Relaxed structures: MgHf2C

Films of MgHf2C with (11-20) faces were cut to different thicknesses. Each has the bulk's composition, and bare surfaces. Indices refer to the conventional cell of the ordered crystal (R-3m). The in-plane lattice was held at the bulk's, and all atoms relaxed.

The (11-20) surface of MgHf2C (R-3m), 4.9 Å film, relaxed in r2SCAN:
12
Lattice="7.9912 0.002 0 -1.3422 5.5085 0 0 0 16.2527" pbc="T T F"
C 3.996 0.001 6.582
Hf 2.42 1.421 6.605
Mg -0.671 2.754 6.592
Hf 4.229 4.089 6.605
Mg 0 0 8.126
Hf 5.016 1.199 8.126
C 3.324 2.755 8.126
Hf 1.633 4.312 8.126
Hf 2.42 1.421 9.648
Hf 4.229 4.089 9.648
C 3.996 0.001 9.67
Mg -0.671 2.754 9.661

The (11-20) surface of MgHf2C (R-3m), 4.9 Å film, relaxed in PBEsol:
12
Lattice="7.9273 -0.0013 0 -1.3338 5.4739 0 0 0 16.2527" pbc="T T F"
Mg -0.667 2.737 6.538
C 3.964 -0.001 6.594
Hf 2.396 1.423 6.618
Hf 4.198 4.05 6.618
Mg 0 0 8.126
Hf 4.982 1.2 8.126
C 3.297 2.736 8.126
Hf 1.612 4.272 8.126
Hf 2.396 1.423 9.635
Hf 4.198 4.05 9.635
C 3.964 -0.001 9.658
Mg -0.667 2.737 9.715

The (11-20) surface of MgHf2C (R-3m), 6.5 Å film, relaxed in r2SCAN:
16
Lattice="7.9912 0.002 0 -1.3422 5.5085 0 0 0 17.879" pbc="T T F"
Hf 2.454 1.412 6.534
Hf 4.195 4.098 6.534
C 3.996 0.001 6.592
Mg -0.671 2.754 6.698
Mg 0 0 8.006
C 3.324 2.755 8.024
Hf 4.995 1.192 8.183
Hf 1.654 4.319 8.183
Hf 2.326 1.565 9.696
Hf 4.323 3.946 9.696
C 3.996 0.001 9.855
Mg -0.671 2.754 9.873
Mg 0 0 11.181
Hf 4.867 1.344 11.345
C 3.324 2.755 11.287
Hf 1.782 4.167 11.345

The (11-20) surface of MgHf2C (R-3m), 6.5 Å film, relaxed in PBEsol:
16
Lattice="7.9273 -0.0013 0 -1.3338 5.4739 0 0 0 17.879" pbc="T T F"
C 3.964 -0.001 6.596
Hf 2.428 1.422 6.557
Hf 4.166 4.051 6.557
Mg -0.667 2.737 6.675
Mg 0 0 8.005
C 3.297 2.736 8.053
Hf 4.956 1.186 8.182
Hf 1.637 4.287 8.182
Hf 2.304 1.55 9.697
Hf 4.289 3.923 9.697
C 3.964 -0.001 9.826
Mg -0.667 2.737 9.874
Mg 0 0 11.204
Hf 4.832 1.314 11.322
C 3.297 2.736 11.283
Hf 1.761 4.159 11.322

The (11-20) surface of MgHf2C (R-3m), 8.1 Å film, relaxed in r2SCAN:
20
Lattice="7.9912 0.002 0 -1.3422 5.5085 0 0 0 19.5053" pbc="T T F"
Hf 2.444 1.411 6.53
Hf 4.204 4.099 6.53
C 3.996 0.001 6.609
Mg -0.671 2.754 6.614
C 3.324 2.755 8.028
Mg 0 0 8.082
Hf 4.999 1.208 8.155
Hf 1.65 4.302 8.155
C 3.996 0.001 9.753
Hf 2.351 1.559 9.753
Mg -0.671 2.754 9.753
Hf 4.298 3.952 9.753
Mg 0 0 11.423
Hf 4.999 1.208 11.35
Hf 1.65 4.302 11.35
C 3.324 2.755 11.477
C 3.996 0.001 12.896
Mg -0.671 2.754 12.892
Hf 2.444 1.411 12.975
Hf 4.204 4.099 12.975

The (11-20) surface of MgHf2C (R-3m), 8.1 Å film, relaxed in PBEsol:
20
Lattice="7.9273 -0.0013 0 -1.3338 5.4739 0 0 0 19.5053" pbc="T T F"
C 3.964 -0.001 6.618
Hf 2.416 1.419 6.565
Mg -0.667 2.737 6.597
Hf 4.177 4.053 6.565
Mg 0 0 8.09
C 3.297 2.736 8.067
Hf 4.962 1.199 8.155
Hf 1.631 4.274 8.155
C 3.964 -0.001 9.753
Hf 2.331 1.543 9.753
Mg -0.667 2.737 9.753
Hf 4.263 3.929 9.753
Mg 0 0 11.415
Hf 4.962 1.199 11.351
C 3.297 2.736 11.438
Hf 1.631 4.274 11.351
C 3.964 -0.001 12.888
Hf 2.416 1.419 12.94
Mg -0.667 2.737 12.908
Hf 4.177 4.053 12.94

The (11-20) surface of MgHf2C (R-3m), 9.8 Å film, relaxed in r2SCAN:
24
Lattice="7.9912 0.002 0 -1.3422 5.5085 0 0 0 21.1317" pbc="T T F"
Hf 2.454 1.421 6.518
Hf 4.195 4.09 6.518
C 3.996 0.001 6.596
Mg -0.671 2.754 6.652
C 3.324 2.755 8.04
Mg 0 0 8.051
Hf 5.003 1.201 8.151
Hf 1.646 4.31 8.151
Hf 2.351 1.553 9.73
Hf 4.298 3.958 9.73
C 3.996 0.001 9.762
Mg -0.671 2.754 9.811
Mg 0 0 11.32
Hf 4.969 1.203 11.402
C 3.324 2.755 11.37
Hf 1.68 4.307 11.402
Hf 2.317 1.555 12.98
Hf 4.332 3.955 12.98
C 3.996 0.001 13.091
Mg -0.671 2.754 13.08
Mg 0 0 14.479
C 3.324 2.755 14.535
Hf 4.866 1.336 14.613
Hf 1.783 4.175 14.613

The (11-20) surface of MgHf2C (R-3m), 9.8 Å film, relaxed in PBEsol:
24
Lattice="7.9273 -0.0013 0 -1.3338 5.4739 0 0 0 21.1317" pbc="T T F"
C 3.964 -0.001 6.609
Hf 2.426 1.425 6.555
Mg -0.667 2.737 6.638
Hf 4.168 4.047 6.555
Mg 0 0 8.062
C 3.297 2.736 8.077
Hf 4.964 1.193 8.162
Hf 1.629 4.279 8.162
Hf 2.329 1.54 9.732
Hf 4.265 3.933 9.732
C 3.964 -0.001 9.766
Mg -0.667 2.737 9.814
Mg 0 0 11.317
Hf 4.931 1.196 11.4
C 3.297 2.736 11.365
Hf 1.662 4.277 11.4
Hf 2.296 1.542 12.97
Hf 4.297 3.93 12.97
C 3.964 -0.001 13.055
Mg -0.667 2.737 13.069
Mg 0 0 14.494
C 3.297 2.736 14.523
Hf 4.835 1.31 14.576
Hf 1.759 4.162 14.576
